Relaxed structures: In2NP

One point defect at a time was put into In2NP: P vacancy (site 2 of 3); O interstitial. The perfect cell has 36 atoms. Its lattice was held, and the atoms relaxed.

In2NP (Cm), relaxed in r2SCAN+rVV10:
{"group": "Cm", "cell": {"a": 14.212, "b": 3.843, "c": 9.137, "beta": 105.8}, "sites": [["In", "2a", 0.0564, 0.5, 0.0735], ["In", "2a", 0.1207, 0.5, 0.7442], ["In", "2a", 0.235, 0, 0.4248], ["In", "2a", 0.2784, 0, 0.0565], ["In", "2a", 0.3885, 0.5, 0.8222], ["In", "2a", 0.4268, 0.5, 0.3725], ["N", "2a", 0.1913, 0.5, 0.99], ["N", "2a", 0.3458, 0, 0.3031], ["N", "2a", 0.399, 0, 0.9448], ["P", "2a", 0.0082, 0, 0.6633], ["P", "2a", 0.0663, 0, 0.2475], ["P", "2a", 0.2436, 0.5, 0.5975]]}

A neutral P vacancy (site 2 of 3) in In2NP (Cm), 36-atom cell, relaxed in r2SCAN:
35
Lattice="7.1344 -5.7801 -0.0545 7.1344 5.7801 -0.0545 -2.4205 0 8.8358" pbc="T T T"
In 10.938 1.871 0.322
In 3.804 0.055 0.376
In 10.994 -1.927 0.453
In 7.789 3.853 0.542
In 7.767 -3.851 0.666
In 7.767 -0.003 0.666
P 7.484 1.967 2.132
P 7.482 -1.927 2.232
P 0.35 -0.041 2.187
N 4.147 -3.895 2.586
N 4.147 0.042 2.586
N 4.215 3.853 2.685
In 5.048 -1.927 2.913
In 12.332 0.008 3.197
In 5.198 1.919 3.252
In 2.296 0.048 3.744
In 9.43 1.879 3.69
In 9.513 -1.927 3.765
P 2.289 -1.927 5.266
P 9.039 -0.014 5.275
P 1.904 1.941 5.329
P 5.723 1.808 5.812
P -1.411 0.119 5.867
In 7.17 3.853 6.449
In 6.865 -3.458 6.552
In 6.865 -0.395 6.552
In 10.708 -0.012 7.134
In 3.574 1.938 7.189
In 3.748 -1.927 7.3
N 3.456 -3.862 8.305
N 3.456 0.008 8.305
N 3.429 3.853 8.294
N 0.349 -1.927 8.676
N 7.437 -0.055 8.683
N 0.303 1.981 8.738

A neutral P vacancy (site 2 of 3) in In2NP (Cm), 36-atom cell, relaxed in PBEsol:
35
Lattice="7.0998 -5.7552 -0.0591 7.0998 5.7552 -0.0591 -2.4146 0 8.8181" pbc="T T T"
In 10.894 1.87 0.315
In 10.937 -1.918 0.445
In 3.794 0.049 0.374
In 7.755 3.837 0.525
In 7.73 -3.834 0.664
In 7.73 -0.003 0.664
P 7.44 1.966 2.12
P 7.443 -1.918 2.229
P 0.34 -0.047 2.179
N 4.127 -3.88 2.579
N 4.127 0.043 2.579
N 4.193 3.837 2.676
In 5.025 -1.918 2.948
In 12.268 0.007 3.185
In 5.168 1.911 3.244
In 2.278 0.05 3.729
In 9.378 1.869 3.67
In 9.464 -1.918 3.754
P 2.288 -1.918 5.246
P 8.976 -0.012 5.258
P 1.876 1.93 5.317
P 5.69 1.806 5.792
P -1.41 0.113 5.851
In 7.145 3.837 6.425
In 6.811 -3.442 6.537
In 6.811 -0.394 6.537
In 10.649 -0.012 7.108
In 3.549 1.931 7.167
In 3.758 -1.918 7.268
N 3.439 -3.845 8.279
N 3.439 0.008 8.279
N 3.403 3.837 8.272
N 0.345 -1.918 8.653
N 7.396 -0.051 8.659
N 0.296 1.97 8.718

A neutral P vacancy (site 2 of 3) in In2NP (Cm), 36-atom cell, relaxed in r2SCAN+rVV10:
35
Lattice="7.1059 -5.7649 -0.0579 7.1059 5.7649 -0.0579 -2.4153 0 8.812" pbc="T T T"
In 10.9 1.87 0.316
In 10.947 -1.922 0.444
In 3.794 0.052 0.374
In 7.764 3.843 0.525
In 7.739 -3.84 0.663
In 7.739 -0.003 0.663
P 7.451 1.968 2.119
P 7.447 -1.922 2.227
P 0.345 -0.046 2.177
N 4.133 -3.886 2.577
N 4.133 0.043 2.577
N 4.197 3.843 2.674
In 5.028 -1.922 2.948
In 12.28 0.007 3.18
In 5.174 1.915 3.238
In 2.285 0.052 3.729
In 9.39 1.87 3.671
In 9.473 -1.922 3.751
P 2.294 -1.922 5.246
P 8.989 -0.014 5.257
P 1.883 1.935 5.315
P -1.412 0.113 5.849
P 5.694 1.808 5.792
In 7.151 3.843 6.421
In 6.817 -3.447 6.526
In 6.817 -0.397 6.526
In 10.656 -0.012 7.112
In 3.55 1.934 7.17
In 3.75 -1.922 7.276
N 3.44 -3.851 8.279
N 3.44 0.008 8.279
N 3.408 3.843 8.27
N 0.352 -1.922 8.649
N 7.404 -0.054 8.651
N 0.298 1.975 8.709

A neutral O interstitial in In2NP (Cm), 36-atom cell, relaxed in r2SCAN:
37
Lattice="7.1344 -5.7801 -0.0545 7.1344 5.7801 -0.0545 -2.4205 0 8.8358" pbc="T T T"
In 10.894 1.878 0.301
In 10.964 -1.912 0.369
In 3.794 0.04 0.436
In 7.75 -3.876 0.541
In 7.759 0.056 0.528
In 7.75 3.872 0.55
P 7.539 -1.904 2.015
P 7.514 1.955 2.108
P 0.376 0.004 2.171
N 4.151 -3.883 2.478
N 4.188 0.025 2.578
N 4.194 3.878 2.589
In 5.158 -1.938 2.782
In 12.324 0.039 3.112
In 5.196 1.95 3.163
In 9.463 -1.908 3.632
In 9.515 1.987 3.648
In 2.358 -0.012 3.724
O 5.148 -2.373 4.772
P 9.179 0.031 5.13
P 2.027 1.945 5.203
P 2.103 -1.911 5.283
P 5.632 1.961 5.727
P -1.493 0.032 5.79
P 5.713 -1.982 6.198
In 7.072 0.067 6.418
In 7.063 3.885 6.428
In 7.138 -3.943 6.565
In 10.688 0.008 7.111
In 3.553 1.954 7.173
In 3.498 -1.902 7.353
N 3.365 -3.895 8.304
N 3.369 0.076 8.318
N 3.402 3.873 8.259
N 7.436 -0.008 8.585
N 0.313 -1.914 8.658
N 0.346 1.914 8.767

A neutral O interstitial in In2NP (Cm), 36-atom cell, relaxed in PBEsol:
37
Lattice="7.0998 -5.7552 -0.0591 7.0998 5.7552 -0.0591 -2.4146 0 8.8181" pbc="T T T"
In 10.836 1.872 0.29
In 10.906 -1.903 0.358
In 3.772 0.037 0.437
In 7.714 -3.861 0.532
In 7.725 0.06 0.521
In 7.713 3.857 0.546
P 7.512 -1.895 2.005
P 7.481 1.948 2.105
P 0.378 0.006 2.172
N 4.133 -3.866 2.466
N 4.173 0.023 2.57
N 4.176 3.861 2.575
In 5.144 -1.932 2.772
In 12.264 0.038 3.093
In 5.171 1.942 3.151
In 9.423 -1.901 3.62
In 9.475 1.982 3.637
In 2.353 -0.018 3.717
O 5.074 -2.379 4.764
P 9.133 0.032 5.111
P 2.018 1.933 5.188
P 2.095 -1.905 5.277
P 5.592 1.961 5.706
P -1.5 0.033 5.769
P 5.675 -1.977 6.18
In 7.028 0.071 6.389
In 7.025 3.873 6.408
In 7.101 -3.931 6.542
In 10.63 0.009 7.09
In 3.53 1.948 7.159
In 3.476 -1.89 7.347
N 3.378 3.858 8.241
N 3.342 -3.88 8.288
N 3.345 0.082 8.305
N 0.304 -1.905 8.637
N 7.392 -0.01 8.552
N 0.338 1.906 8.745

A neutral O interstitial in In2NP (Cm), 36-atom cell, relaxed in r2SCAN+rVV10:
37
Lattice="7.1059 -5.7649 -0.0579 7.1059 5.7649 -0.0579 -2.4153 0 8.812" pbc="T T T"
In 10.845 1.873 0.289
In 10.918 -1.905 0.361
In 3.778 0.037 0.439
In 7.721 -3.864 0.533
In 7.731 0.058 0.518
In 7.721 3.864 0.542
P 7.51 -1.896 2.005
P 7.486 1.951 2.098
P 0.377 0.006 2.165
N 4.135 -3.875 2.462
N 4.178 0.024 2.575
N 4.182 3.87 2.578
In 5.139 -1.937 2.775
In 12.276 0.042 3.095
In 5.177 1.947 3.149
In 9.429 -1.901 3.615
In 9.482 1.985 3.633
In 2.352 -0.01 3.715
O 5.117 -2.408 4.757
P 9.14 0.033 5.108
P 2.013 1.944 5.186
P 2.093 -1.905 5.268
P 5.601 1.96 5.707
P -1.495 0.037 5.774
P 5.679 -1.981 6.177
In 7.035 0.065 6.383
In 7.029 3.879 6.405
In 7.108 -3.932 6.549
In 10.637 0.01 7.09
In 3.53 1.951 7.156
In 3.474 -1.894 7.338
N 3.382 3.865 8.235
N 3.345 -3.883 8.281
N 3.349 0.079 8.297
N 7.402 -0.012 8.547
N 0.312 -1.908 8.634
N 0.345 1.91 8.75
